Relaxed structures from a DFT study of Ge on C's site in Si2CN4 (Aea2)

They can include metastable forms and reference structures, such as a clean host or a free molecule. Learned potentials proposed many of the starting structures, and made any amorphous part.

A periodic cell (C23GeN96Si48, charge -3, atomic moments summing to 0.6 μB), relaxed in r2SCAN:
168
Lattice="0 -13.9259 0 0 0 -14.5487 10.9346 -6.963 -7.2743" pbc="T T T"
N 10.276 -17.123 -21.091
N 10.01 -8.627 -20.952
Si 8.918 -9.571 -19.704
C 8.255 -6.899 -19.469
Si 7.681 -18.091 -19.386
Si 10.408 -16.757 -19.432
N 10.815 -15.141 -19.145
N 8.166 -8.116 -19.134
N 7.94 -5.758 -19.007
N 8.891 -17.065 -18.661
N 7.559 -10.614 -18.709
N 10.273 -10.156 -18.664
N 6.167 -17.612 -18.648
Si 7.695 -10.991 -17.075
Si 8.731 -16.672 -17.001
Si 10.407 -9.76 -17.025
Si 4.931 -9.727 -16.985
Si 6.013 -4.09 -16.988
C 8.21 -13.84 -16.792
N 8.047 -12.647 -16.779
C 10.918 -20.858 -16.743
N 8.371 -15.04 -16.735
N 5.222 -8.087 -16.679
N 10.803 -8.131 -16.737
C 5.441 -6.902 -16.733
N 5.623 -5.71 -16.707
N 6.182 -10.668 -16.253
N 7.516 -17.631 -16.222
N 10.239 -17.044 -16.229
N 3.42 -10.141 -16.243
N 8.915 -10.099 -16.226
N 4.791 -3.133 -16.22
Si 7.678 -18.023 -14.558
Si 10.391 -16.701 -14.55
Si 0.468 -11.319 -14.552
Si 6.021 -11.067 -14.592
Si 3.217 -9.842 -14.56
Si 8.748 -9.749 -14.56
Si 2.235 -4.194 -14.561
Si 4.939 -16.725 -14.54
N 5.686 -12.715 -14.369
N 2.734 -5.806 -14.357
N 5.293 -15.092 -14.26
N 10.764 -15.072 -14.276
C 5.486 -13.903 -14.343
N 0.091 -12.885 -14.291
N 2.82 -8.217 -14.267
N 8.379 -8.117 -14.281
C 2.773 -7.013 -14.341
C 8.218 -6.924 -14.335
N 8.057 -5.729 -14.328
N 6.172 -17.677 -13.79
N 8.886 -17.063 -13.784
N 2.031 -10.842 -13.825
N 7.524 -10.711 -13.81
N 4.765 -10.153 -13.834
N 10.253 -10.109 -13.781
N 0.724 -3.931 -13.815
N 3.435 -3.198 -13.798
Si 4.908 -9.781 -12.165
Si 8.719 -16.753 -12.087
Si 2.172 -11.152 -12.148
Si 7.676 -11.071 -12.127
Si 10.39 -9.764 -12.09
Si 0.548 -4.169 -12.116
Si 6.022 -4.147 -12.113
Si 3.281 -2.832 -12.123
C 10.933 -20.867 -11.888
N 2.911 -15.136 -11.856
C 2.725 -13.945 -11.864
C 8.174 -13.92 -11.891
N 8.023 -12.723 -11.899
N 5.25 -8.148 -11.914
C 0.046 -6.984 -11.852
C 5.432 -6.958 -11.932
N 5.582 -5.763 -11.915
N 8.32 -15.119 -11.834
N 2.571 -12.754 -11.782
N 10.784 -8.137 -11.844
N 0.233 -5.797 -11.755
N 7.536 -17.768 -11.351
N 10.253 -17.088 -11.375
N 0.679 -10.755 -11.375
N 6.146 -10.714 -11.416
N 3.401 -10.16 -11.409
N 2.081 -3.807 -11.372
N 4.808 -3.164 -11.375
N 8.884 -10.128 -11.343
Si 5.962 -11.101 -9.751
Si 10.415 -16.79 -9.677
Si 4.975 -16.744 -9.696
Si 0.505 -11.085 -9.704
Si 3.244 -9.774 -9.74
Si 2.219 -4.125 -9.692
Si 7.702 -18.22 -9.649
N 5.433 -12.71 -9.622
Si 8.701 -9.751 -9.622
C 5.398 -13.912 -9.539
N 2.845 -8.145 -9.505
C 2.722 -6.946 -9.473
N 10.795 -15.156 -9.424
N 5.346 -15.113 -9.413
N 0.113 -12.696 -9.386
N 2.594 -5.749 -9.379
N 8.312 -8.19 -9.295
N 7.984 -5.877 -9.346
N 8.893 -17.129 -8.959
N 7.481 -10.855 -8.994
N 2.028 -10.722 -8.963
N 4.76 -10.114 -8.986
N 0.704 -3.745 -8.951
N 3.444 -3.156 -8.953
N 6.168 -17.721 -8.946
N 10.253 -10.213 -8.946
C 8.423 -6.985 -8.847
Si 8.766 -16.798 -7.278
N 7.37 -13.032 -7.288
Si 7.537 -11.332 -7.325
Si 2.19 -11.064 -7.287
Si 4.923 -9.747 -7.308
Si 0.544 -4.088 -7.276
Si 6.007 -4.128 -7.269
Si 3.29 -2.776 -7.284
Si 10.274 -10.05 -7.228
C 7.917 -14.097 -7.143
C 2.728 -13.882 -7.054
N 5.244 -8.11 -7.054
N 8.434 -15.17 -6.955
N 2.891 -15.076 -7.044
N 2.561 -12.69 -7.004
C 0.003 -6.915 -7.036
C 5.41 -6.918 -7.041
N 0.18 -5.723 -7.007
N 5.532 -5.72 -6.964
Ge 9.542 -6.919 -6.942
N 6.112 -10.712 -6.552
N 3.399 -10.089 -6.551
N 7.523 -17.734 -6.525
N 8.884 -10.801 -6.498
N 0.676 -10.708 -6.538
N 2.063 -3.73 -6.528
N 4.802 -3.111 -6.527
Si 0.533 -11.079 -4.861
Si 6.061 -10.988 -4.851
Si 3.265 -9.743 -4.87
Si 2.22 -4.093 -4.852
Si 4.95 -16.655 -4.849
N 5.26 -15.014 -4.604
C 5.46 -13.819 -4.612
N 0.171 -12.711 -4.622
N 5.646 -12.631 -4.561
N 2.847 -8.119 -4.615
C 2.73 -6.92 -4.636
N 2.605 -5.72 -4.601
N 2.05 -10.714 -4.123
N 4.778 -10.062 -4.118
N 0.698 -3.774 -4.103
N 3.431 -3.123 -4.101
Si 2.201 -11.104 -2.445
Si 0.547 -4.164 -2.427
Si 3.266 -2.802 -2.414
N 2.651 -12.726 -2.268
C 2.738 -13.923 -2.208
C 0.04 -7.003 -2.205
N 0.231 -5.813 -2.214
N 2.849 -15.122 -2.111
N 0.699 -10.797 -1.688
N 2.075 -3.815 -1.69

A periodic cell (C23GeN96Si48, charge -1, atomic moments summing to 0.6 μB), relaxed in r2SCAN:
168
Lattice="0 -13.9259 0 0 0 -14.5487 10.9346 -6.963 -7.2743" pbc="T T T"
N 10.891 -19.436 -21.304
N 10.251 -16.835 -21.09
Si 7.669 -18.12 -19.393
Si 10.373 -16.693 -19.388
Si 8.757 -9.814 -19.433
N 8.355 -8.195 -19.171
C 8.191 -7.002 -19.163
N 7.988 -5.816 -19.074
N 10.684 -15.102 -18.92
N 7.517 -10.758 -18.655
N 10.256 -10.189 -18.661
N 8.873 -17.136 -18.648
Si 8.719 -16.758 -16.98
Si 7.676 -11.112 -16.984
Si 4.946 -9.776 -16.982
Si 10.41 -9.79 -17
Si 5.99 -4.14 -16.973
N 8.336 -15.133 -16.704
C 8.192 -13.936 -16.738
N 8.042 -12.74 -16.708
N 5.336 -8.155 -16.721
N 10.772 -8.157 -16.747
C 5.48 -6.959 -16.743
N 5.625 -5.764 -16.704
N 7.504 -17.72 -16.221
N 10.233 -17.115 -16.228
N 6.161 -10.746 -16.232
N 3.434 -10.112 -16.23
N 8.899 -10.149 -16.233
N 4.779 -3.165 -16.223
Si 10.393 -16.748 -14.557
Si 6.006 -11.099 -14.555
Si 8.742 -9.784 -14.559
Si 3.282 -9.744 -14.554
Si 2.234 -4.149 -14.552
Si 7.655 -18.071 -14.549
Si 4.927 -16.732 -14.546
Si 0.481 -10.995 -14.517
C 2.897 -6.913 -14.377
N 2.865 -5.709 -14.404
N 5.339 -15.114 -14.289
N 10.77 -15.12 -14.293
C 5.484 -13.918 -14.317
N 5.636 -12.723 -14.285
N 8.364 -8.158 -14.292
N 2.965 -8.111 -14.297
C 8.2 -6.964 -14.317
N 8.036 -5.771 -14.281
N 0.041 -1.457 -14.026
N 6.14 -17.714 -13.8
N 8.879 -17.106 -13.804
N 7.524 -10.748 -13.806
N 2.038 -10.637 -13.805
N 4.793 -10.133 -13.804
N 10.255 -10.139 -13.803
N 0.684 -4.059 -13.815
N 3.402 -3.114 -13.797
Si 2.177 -11.075 -12.159
Si 8.722 -16.751 -12.128
Si 7.67 -11.107 -12.129
Si 4.932 -9.782 -12.126
Si 10.406 -9.785 -12.123
Si 0.561 -4.198 -12.112
Si 5.988 -4.143 -12.124
Si 3.264 -2.77 -12.119
N 8.335 -15.127 -11.87
C 2.743 -13.887 -11.888
C 8.185 -13.932 -11.895
N 2.581 -12.694 -11.896
N 8.034 -12.737 -11.863
N 5.316 -8.158 -11.858
N 10.774 -8.157 -11.856
C 5.462 -6.962 -11.888
N 5.61 -5.766 -11.857
N 2.943 -15.074 -11.8
C 0 -6.963 -11.691
N 0.25 -5.787 -11.638
N 7.508 -17.72 -11.379
N 10.238 -17.102 -11.383
N 6.153 -10.752 -11.383
N 0.677 -10.701 -11.387
N 8.893 -10.152 -11.377
N 3.416 -10.13 -11.381
N 2.061 -3.754 -11.373
N 4.782 -3.169 -11.375
Si 7.662 -18.1 -9.704
Si 4.943 -16.747 -9.699
Si 10.379 -16.74 -9.703
Si 0.523 -11.099 -9.726
Si 5.988 -11.111 -9.708
Si 3.257 -9.776 -9.71
Si 8.74 -9.825 -9.688
Si 2.214 -4.131 -9.705
N 10.623 -15.089 -9.458
C 5.454 -13.928 -9.469
N 0.161 -12.731 -9.471
C 2.742 -6.952 -9.463
C 8.162 -7.008 -9.489
N 7.968 -5.819 -9.485
C -0.001 0 -9.508
N 5.308 -15.122 -9.432
N 5.598 -12.731 -9.445
N 8.353 -8.198 -9.432
N 2.89 -8.148 -9.432
N 2.599 -5.755 -9.429
N 7.498 -10.772 -8.956
N 2.034 -10.74 -8.958
N 4.771 -10.142 -8.958
N 0.7 -3.773 -8.953
N 6.154 -17.721 -8.949
N 8.887 -17.161 -8.945
N 10.231 -10.233 -8.947
N 3.428 -3.167 -8.948
Si 8.7 -16.742 -7.277
Si 2.191 -11.103 -7.285
Si 7.65 -11.145 -7.281
Si 4.927 -9.789 -7.281
Si 6.006 -4.156 -7.272
Si 0.54 -4.139 -7.282
Si 3.278 -2.816 -7.274
Si 10.453 -9.898 -7.242
N 8.072 -15.181 -7.12
C 8.036 -13.978 -7.103
N 2.898 -15.117 -7.006
C 2.734 -13.923 -7.043
N 7.964 -12.779 -7.033
N 2.57 -12.729 -7.018
N 5.297 -8.165 -7.013
C 0 -6.962 -7.048
C 5.449 -6.97 -7.043
N 0.163 -5.768 -7.017
N 5.593 -5.774 -7.014
N 7.53 -17.776 -6.523
N 6.139 -10.755 -6.529
N 0.678 -10.749 -6.529
N 8.896 -10.256 -6.53
N 3.409 -10.139 -6.532
N 2.054 -3.781 -6.53
N 4.793 -3.174 -6.525
Si 6.001 -11.105 -4.851
Si 3.263 -9.78 -4.855
Si 2.212 -4.136 -4.854
Si 4.945 -16.745 -4.85
Si 0.528 -11.103 -4.849
N 5.323 -15.121 -4.585
C 5.472 -13.926 -4.614
N 0.162 -12.731 -4.58
N 5.618 -12.73 -4.58
N 2.901 -8.15 -4.588
C 2.749 -6.955 -4.621
N 2.6 -5.759 -4.597
C 0.001 0 -4.607
N 6.151 -17.719 -4.101
N 2.04 -10.734 -4.103
N 4.78 -10.136 -4.108
N 0.695 -3.787 -4.109
N 3.425 -3.166 -4.105
Si 2.195 -11.062 -2.414
Si 0.555 -4.15 -2.428
Si 3.271 -2.787 -2.43
N 2.963 -15.068 -2.208
C 2.775 -13.878 -2.216
N 2.59 -12.688 -2.163
C 0.001 -6.964 -2.209
N 0.313 -5.801 -2.183
N 0.703 -10.659 -1.673
N 2.046 -3.727 -1.671
Ge 0.005 -0.003 -0.45

A periodic cell (C23GeN96Si48, charge +1, atomic moments summing to 0.7 μB), relaxed in r2SCAN:
168
Lattice="0 -13.9259 0 0 0 -14.5487 10.9346 -6.963 -7.2743" pbc="T T T"
N 10.499 -19.507 -21.349
N 10.278 -16.966 -21.08
Ge 10.487 -7.244 -20.946
N 8.996 -7.851 -19.711
Si 8.869 -9.717 -19.5
Si 7.628 -17.946 -19.382
Si 10.413 -16.717 -19.385
C 8.376 -6.804 -19.351
N 7.918 -5.748 -19.091
N 10.759 -15.111 -19.044
C 10.928 -13.924 -19.004
N 7.536 -10.408 -18.675
N 10.32 -10.107 -18.684
N 8.896 -17.083 -18.638
Si 8.735 -16.646 -16.965
N 8.105 -12.607 -16.957
Si 7.71 -10.961 -17.025
Si 4.908 -9.737 -16.964
Si 10.463 -9.742 -16.988
Si 6.005 -4.08 -16.966
C 8.229 -13.806 -16.878
N 8.358 -15.005 -16.773
N 10.826 -8.103 -16.817
C 5.446 -6.912 -16.755
N 5.699 -5.733 -16.787
N 5.206 -8.094 -16.679
N 6.189 -10.667 -16.259
N 7.518 -17.619 -16.224
N 10.247 -17.016 -16.219
N 3.406 -10.177 -16.226
N 8.941 -10.058 -16.239
N 4.772 -3.162 -16.214
Si 7.685 -18.023 -14.555
Si 6.039 -11.104 -14.593
Si 8.764 -9.735 -14.551
Si 2.29 -4.292 -14.568
Si 4.929 -16.74 -14.537
Si 10.409 -16.693 -14.53
Si 0.459 -11.153 -14.516
Si 3.232 -9.893 -14.541
C 5.488 -13.932 -14.353
N 5.726 -12.751 -14.411
N 2.806 -5.886 -14.362
N 8.39 -8.113 -14.275
C 2.791 -7.092 -14.316
C 8.232 -6.919 -14.331
N 8.075 -5.724 -14.337
N 0.409 -1.611 -14.345
N 5.255 -15.111 -14.241
N 10.781 -15.077 -14.243
N 2.784 -8.294 -14.206
N 6.167 -17.699 -13.804
N 8.893 -17.06 -13.791
N 2.022 -10.905 -13.807
N 7.54 -10.718 -13.825
N 4.771 -10.21 -13.824
N 10.276 -10.11 -13.81
N 0.726 -4.122 -13.803
N 3.422 -3.24 -13.8
Si 4.93 -9.814 -12.158
Si 8.739 -16.743 -12.105
Si 2.181 -11.17 -12.111
Si 7.689 -11.102 -12.149
Si 10.439 -9.791 -12.127
Si 0.584 -4.222 -12.083
Si 6.018 -4.166 -12.136
Si 3.291 -2.863 -12.131
N 2.901 -15.168 -11.861
C 8.22 -13.926 -11.877
N 8.057 -12.731 -11.899
N 5.271 -8.178 -11.909
C 5.457 -6.987 -11.931
N 5.64 -5.795 -11.896
N 8.387 -15.119 -11.793
C 2.708 -13.981 -11.847
N 2.475 -12.798 -11.771
N 10.839 -8.184 -11.818
N 0.151 -5.772 -11.605
N 7.527 -17.735 -11.371
N 10.25 -17.147 -11.367
N 0.673 -10.748 -11.373
N 6.169 -10.746 -11.401
N 3.42 -10.199 -11.399
N 8.91 -10.136 -11.389
N 2.09 -3.83 -11.367
N 4.807 -3.196 -11.381
Si 7.662 -18.124 -9.699
Si 10.409 -16.843 -9.686
Si 4.969 -16.732 -9.716
Si 0.513 -11.052 -9.682
Si 6 -11.089 -9.725
Si 3.264 -9.776 -9.735
Si 8.793 -9.825 -9.703
Si 2.248 -4.14 -9.68
N 5.359 -15.107 -9.475
C 0.004 -13.866 -9.479
C 5.499 -13.91 -9.485
N 2.891 -8.144 -9.526
C 2.757 -6.948 -9.47
N 7.972 -5.851 -9.475
N 10.81 -15.241 -9.355
N 0.098 -12.668 -9.384
N 5.639 -12.713 -9.435
C 8.283 -7.014 -9.436
N 2.624 -5.753 -9.355
N 8.611 -8.175 -9.317
N 2.041 -10.714 -8.957
N 7.511 -10.719 -8.973
N 10.27 -10.368 -8.985
N 4.779 -10.118 -8.974
N 0.727 -3.746 -8.956
N 3.455 -3.144 -8.959
N 6.165 -17.712 -8.936
N 8.894 -17.186 -8.937
Si 8.735 -16.725 -7.292
Si 2.209 -11.063 -7.28
Si 7.664 -11.093 -7.308
Si 10.521 -10.049 -7.33
Si 4.93 -9.73 -7.304
Si 0.564 -4.109 -7.28
Si 5.991 -4.096 -7.255
Si 3.287 -2.757 -7.293
N 8.288 -15.112 -7.095
C 2.741 -13.874 -7.056
C 8.151 -13.915 -7.093
N 5.295 -8.096 -7.06
N 2.878 -15.07 -7.043
N 2.602 -12.678 -7.009
N 7.999 -12.721 -7.036
C 0.022 -6.922 -7.022
C 5.443 -6.901 -7.034
N 0.199 -5.731 -7.015
N 5.603 -5.708 -6.935
N 8.962 -10.197 -6.579
N 7.527 -17.691 -6.511
N 0.693 -10.717 -6.531
N 6.179 -10.658 -6.544
N 3.429 -10.095 -6.532
N 2.086 -3.744 -6.55
N 4.806 -3.076 -6.523
Si 0.542 -11.123 -4.864
Si 6.039 -10.965 -4.861
Si 3.248 -9.753 -4.851
Si 2.256 -4.121 -4.884
Si 4.921 -16.613 -4.845
N 5.261 -14.967 -4.598
C 0.052 -13.952 -4.615
C 5.548 -13.793 -4.605
N 0.202 -12.756 -4.626
N 5.853 -12.622 -4.558
N 2.832 -8.138 -4.582
C 2.766 -6.934 -4.634
N 2.707 -5.729 -4.625
N 6.144 -17.587 -4.087
N 2.05 -10.752 -4.101
N 4.775 -10.078 -4.102
N 0.722 -3.833 -4.142
N 3.423 -3.112 -4.105
Si 0.598 -4.276 -2.492
Si 2.204 -11.162 -2.433
Si 3.249 -2.835 -2.412
N 0.316 -5.921 -2.293
C 2.722 -13.971 -2.179
N 2.63 -12.77 -2.197
C 0.09 -7.1 -2.22
N 2.824 -15.167 -2.098
N 0.673 -10.878 -1.659
N 2.078 -3.881 -1.685

A periodic cell (C11GeN48Si24), relaxed in r2SCAN:
84
Lattice="10.9346 0 0 5.4673 -6.963 -7.2743 5.4673 6.963 -7.2743" pbc="T T T"
C 16.399 0.004 -14.323
N 19.261 -1.197 -11.87
C 13.659 0.012 -11.886
C 19.134 0.004 -11.886
N 13.52 1.213 -11.87
N 13.805 -1.183 -11.844
N 19.002 1.202 -11.847
Si 13.12 -4.157 -9.692
Si 7.614 -4.13 -9.684
Si 10.393 -2.814 -9.699
Si 15.813 -2.765 -9.717
Si 11.462 2.831 -9.707
Si 16.979 2.777 -9.717
Si 14.242 4.142 -9.68
Si 8.737 4.167 -9.689
N 15.948 -1.11 -9.458
C 16.396 0.006 -9.485
N 16.843 1.123 -9.454
N 10.657 -1.166 -9.419
C 10.931 0.009 -9.45
N 11.205 1.184 -9.419
N 11.622 -3.759 -8.939
N 17.091 -3.598 -8.945
N 8.9 -3.258 -8.949
N 14.345 -3.224 -8.934
N 7.511 3.234 -8.934
N 12.95 3.275 -8.947
N 15.7 3.61 -8.942
N 10.236 3.768 -8.938
Si 11.469 -4.137 -7.267
Si 5.904 -3.944 -7.273
Si 8.721 -2.852 -7.283
Si 14.15 -2.748 -7.282
Si 7.708 2.758 -7.282
Si 13.139 2.863 -7.282
Si 15.947 3.952 -7.267
Si 10.385 4.146 -7.266
N 8.31 -1.231 -7.059
N 13.563 -1.17 -7.145
C 8.292 -0.027 -7.127
C 13.566 0.036 -7.132
N 8.293 1.179 -7.144
N 13.549 1.24 -7.07
N 11.113 -5.768 -7.016
N 16.026 -5.388 -6.971
N 5.816 5.397 -6.954
N 10.751 5.776 -7.026
N 7.469 -3.776 -6.533
N 12.986 -3.774 -6.518
N 10.232 -3.194 -6.517
N 15.703 -2.861 -6.515
N 6.155 2.874 -6.514
N 11.626 3.202 -6.521
N 8.868 3.787 -6.516
N 14.384 3.789 -6.527
Si 7.643 -4.13 -4.856
Si 13.143 -4.14 -4.85
Si 14.214 4.146 -4.854
Si 10.392 -2.817 -4.847
Si 4.92 -2.744 -4.808
Si 5.999 2.764 -4.809
Si 11.464 2.829 -4.849
Si 8.715 4.156 -4.849
N 10.803 -1.193 -4.606
C 10.931 0.007 -4.631
N 11.058 1.206 -4.591
C 5.459 0.012 -4.376
N 5.361 -1.187 -4.33
N 5.557 1.211 -4.319
N 6.122 -3.79 -4.116
N 11.614 -3.795 -4.112
N 3.397 -3.141 -4.096
N 8.861 -3.136 -4.098
N 7.519 3.164 -4.095
N 12.994 3.155 -4.1
N 4.8 3.811 -4.109
N 10.243 3.807 -4.11
N 3.004 -1.131 -2.179
C 2.649 0.016 -2.159
C 8.279 -0.006 -2.162
N 7.92 1.138 -2.205
N 2.235 1.156 -2.053
N 8.702 -1.143 -2.035
Ge 10.919 0.002 -0.137

A periodic cell (C11GeN48Si24), relaxed in r2SCAN:
84
Lattice="10.9346 0 0 5.4673 -6.963 -7.2743 5.4673 6.963 -7.2743" pbc="T T T"
C 16.374 0 -14.296
Ge 10.761 -0.037 -14.151
N 19.444 -1.168 -11.964
C 13.639 0.005 -11.896
C 19.16 0.003 -11.887
N 13.42 1.191 -11.939
N 13.833 -1.179 -11.807
N 18.917 1.181 -11.786
Si 13.153 -4.167 -9.693
Si 7.662 -4.059 -9.704
Si 10.439 -2.84 -9.717
Si 15.825 -2.733 -9.72
Si 11.437 2.818 -9.695
Si 16.959 2.837 -9.695
Si 14.202 4.12 -9.657
Si 8.722 4.201 -9.687
N 10.82 -1.204 -9.522
N 15.943 -1.076 -9.461
C 10.939 -0.005 -9.496
C 16.339 0.059 -9.474
N 11.054 1.194 -9.422
N 16.718 1.198 -9.429
N 17.15 -3.505 -8.961
N 11.643 -3.795 -8.935
N 8.93 -3.169 -8.948
N 14.363 -3.212 -8.933
N 7.512 3.239 -8.932
N 12.956 3.162 -8.944
N 15.708 3.713 -8.918
N 10.238 3.812 -8.945
N 16.252 -5.494 -7.558
Si 11.459 -4.155 -7.261
Si 5.959 -3.964 -7.322
Si 8.74 -2.814 -7.274
Si 14.16 -2.82 -7.268
Si 7.713 2.761 -7.289
Si 13.106 2.789 -7.269
Si 10.385 4.15 -7.264
N 8.35 1.201 -7.169
Si 15.926 3.931 -7.219
C 8.326 -0.003 -7.107
C 13.555 -0.035 -7.059
N 11.019 -5.763 -7.002
N 8.324 -1.204 -6.994
N 13.622 -1.237 -7.044
N 13.466 1.165 -7.013
N 10.792 5.764 -6.978
N 5.748 5.334 -6.66
N 7.489 -3.758 -6.534
N 12.987 -3.844 -6.512
N 10.25 -3.167 -6.512
N 15.699 -3.022 -6.509
N 6.158 2.827 -6.532
N 11.599 3.171 -6.52
N 14.364 3.705 -6.526
N 8.859 3.809 -6.52
Si 7.636 -4.125 -4.857
Si 14.242 4.125 -4.87
Si 13.117 -4.148 -4.826
Si 4.906 -2.797 -4.82
Si 10.377 -2.794 -4.836
Si 6.035 2.724 -4.815
Si 11.463 2.845 -4.836
Si 8.72 4.164 -4.849
N 10.705 -1.158 -4.575
C 10.91 0.031 -4.582
N 11.11 1.22 -4.528
N 5.286 -1.214 -4.428
C 5.501 -0.033 -4.424
N 5.722 1.145 -4.327
N 6.117 -3.802 -4.105
N 11.606 -3.752 -4.093
N 3.394 -3.172 -4.084
N 8.862 -3.176 -4.078
N 7.532 3.178 -4.091
N 12.981 3.238 -4.107
N 4.799 3.715 -4.108
N 10.244 3.824 -4.109
N 2.906 -1.122 -2.178
C 8.235 -0.026 -2.156
C 2.687 0.066 -2.202
N 2.457 1.25 -2.171
N 8.031 1.155 -2.217
N 8.456 -1.209 -2.015

A periodic cell (C23GeN96Si48, charge -2), relaxed in r2SCAN:
168
Lattice="0 -13.9259 0 0 0 -14.5487 10.9346 -6.963 -7.2743" pbc="T T T"
N 10.276 -17.243 -21.092
N 9.919 -8.569 -20.836
Ge 10.714 -6.929 -20.27
Si 8.905 -9.621 -19.623
Si 7.628 -18.111 -19.377
Si 10.417 -16.826 -19.445
N 10.774 -15.187 -19.183
C 8.016 -7.002 -18.986
N 7.76 -5.815 -19.023
N 8.195 -8.188 -18.865
N 8.901 -17.175 -18.667
N 7.555 -10.665 -18.707
N 10.263 -10.225 -18.627
Si 7.695 -11.03 -17.062
Si 8.739 -16.716 -17.015
Si 10.41 -9.792 -16.999
Si 4.94 -9.724 -16.991
Si 5.981 -4.072 -16.972
N 8.374 -15.078 -16.816
C 8.211 -13.877 -16.822
N 8.045 -12.685 -16.767
N 10.819 -8.166 -16.71
N 5.263 -8.083 -16.702
C 5.432 -6.89 -16.733
N 5.585 -5.693 -16.697
N 6.18 -10.677 -16.257
N 7.503 -17.647 -16.229
N 10.246 -17.084 -16.241
N 3.427 -10.113 -16.247
N 8.909 -10.126 -16.219
N 4.766 -3.107 -16.216
Si 7.665 -18.029 -14.562
Si 10.397 -16.72 -14.567
Si 0.531 -11.378 -14.577
Si 6.013 -11.057 -14.591
Si 3.234 -9.801 -14.563
Si 8.744 -9.754 -14.562
Si 4.923 -16.699 -14.538
N 0.203 -12.983 -14.497
Si 2.209 -4.153 -14.547
N 5.657 -12.695 -14.353
N 5.291 -15.075 -14.251
N 10.758 -15.088 -14.302
C 5.469 -13.884 -14.333
C 10.93 -13.895 -14.308
N 2.854 -8.173 -14.276
N 8.375 -8.121 -14.291
C 2.758 -6.972 -14.331
C 8.201 -6.929 -14.334
N 2.674 -5.768 -14.328
N 8.023 -5.736 -14.313
N 6.156 -17.666 -13.803
N 8.889 -17.08 -13.801
N 2.057 -10.804 -13.825
N 7.517 -10.708 -13.809
N 4.779 -10.117 -13.831
N 10.247 -10.113 -13.78
N 0.707 -3.844 -13.801
N 3.419 -3.164 -13.79
Si 2.219 -11.127 -12.153
Si 4.921 -9.758 -12.158
Si 8.738 -16.733 -12.117
Si 7.66 -11.082 -12.136
Si 10.384 -9.756 -12.098
Si 0.547 -4.193 -12.117
Si 6.003 -4.119 -12.131
Si 3.264 -2.815 -12.113
C 10.918 -20.858 -11.882
N 8.334 -15.111 -11.862
C 2.797 -13.915 -11.853
C 8.173 -13.916 -11.905
N 8.006 -12.722 -11.893
N 5.298 -8.131 -11.894
C 0.047 -7.035 -11.914
C 5.456 -6.937 -11.923
N 0.271 -5.85 -11.856
N 5.612 -5.743 -11.894
N 2.916 -15.116 -11.822
N 2.718 -12.713 -11.81
N 10.729 -8.123 -11.837
N 7.521 -17.712 -11.376
N 10.252 -17.081 -11.37
N 0.708 -10.789 -11.377
N 6.141 -10.718 -11.409
N 3.41 -10.107 -11.4
N 8.879 -10.148 -11.352
N 2.072 -3.805 -11.364
N 4.791 -3.159 -11.37
Si 7.671 -18.107 -9.7
Si 10.422 -16.772 -9.672
Si 4.952 -16.737 -9.692
Si 0.526 -11.125 -9.704
Si 5.957 -11.11 -9.747
Si 3.251 -9.77 -9.722
Si 8.692 -9.827 -9.657
Si 2.21 -4.134 -9.685
N 5.438 -12.713 -9.585
C 5.4 -13.915 -9.52
C 10.905 -13.925 -9.45
C 8.116 -7.021 -9.459
N 7.972 -5.824 -9.475
C 0.009 -0.004 -9.453
N 5.348 -15.117 -9.41
N 10.731 -15.118 -9.421
N 2.856 -8.15 -9.439
N 8.211 -8.223 -9.419
C 2.73 -6.951 -9.45
N 2.604 -5.754 -9.392
N 0.142 -12.731 -9.349
N 7.48 -10.868 -8.978
N 2.044 -10.745 -8.962
N 4.774 -10.112 -8.976
N 6.16 -17.716 -8.946
N 8.899 -17.167 -8.948
N 10.231 -10.117 -8.923
N 0.703 -3.773 -8.931
N 3.432 -3.158 -8.944
Si 8.771 -16.87 -7.254
N 7.474 -13.055 -7.266
Si 7.552 -11.355 -7.306
Si 2.194 -11.076 -7.283
Si 4.933 -9.778 -7.292
Si 0.535 -4.111 -7.258
Si 5.977 -4.149 -7.269
Si 3.268 -2.788 -7.271
Si 10.252 -9.944 -7.185
C 7.969 -14.145 -7.116
C 5.415 -6.954 -7.051
N 2.885 -15.087 -7.03
C 2.731 -13.892 -7.037
N 2.574 -12.698 -6.984
N 5.324 -8.155 -7.012
N 0.168 -5.74 -6.974
N 5.486 -5.75 -7.036
N 8.428 -15.245 -6.927
N 6.1 -10.78 -6.551
N 3.402 -10.092 -6.55
N 7.503 -17.801 -6.521
N 0.679 -10.715 -6.536
N 8.869 -10.733 -6.495
N 2.049 -3.746 -6.507
N 4.788 -3.13 -6.523
Si 0.535 -11.073 -4.857
Si 3.27 -9.738 -4.871
Si 4.921 -16.664 -4.847
Si 6.048 -11.026 -4.844
Si 2.195 -4.097 -4.827
N 5.239 -15.03 -4.615
C 5.441 -13.838 -4.599
N 0.17 -12.704 -4.609
N 2.873 -8.111 -4.618
C 2.725 -6.916 -4.616
N 2.571 -5.721 -4.555
N 5.63 -12.653 -4.523
N 6.141 -17.608 -4.088
N 2.053 -10.706 -4.126
N 4.787 -10.062 -4.123
N 0.678 -3.748 -4.077
N 3.409 -3.12 -4.091
Si 2.212 -11.085 -2.449
Si 0.513 -4.125 -2.396
Si 3.239 -2.776 -2.409
N 2.679 -12.698 -2.269
C 2.736 -13.897 -2.208
N 0.136 -5.764 -2.157
N 2.827 -15.098 -2.112
N 0.715 -10.765 -1.688
N 2.048 -3.787 -1.677
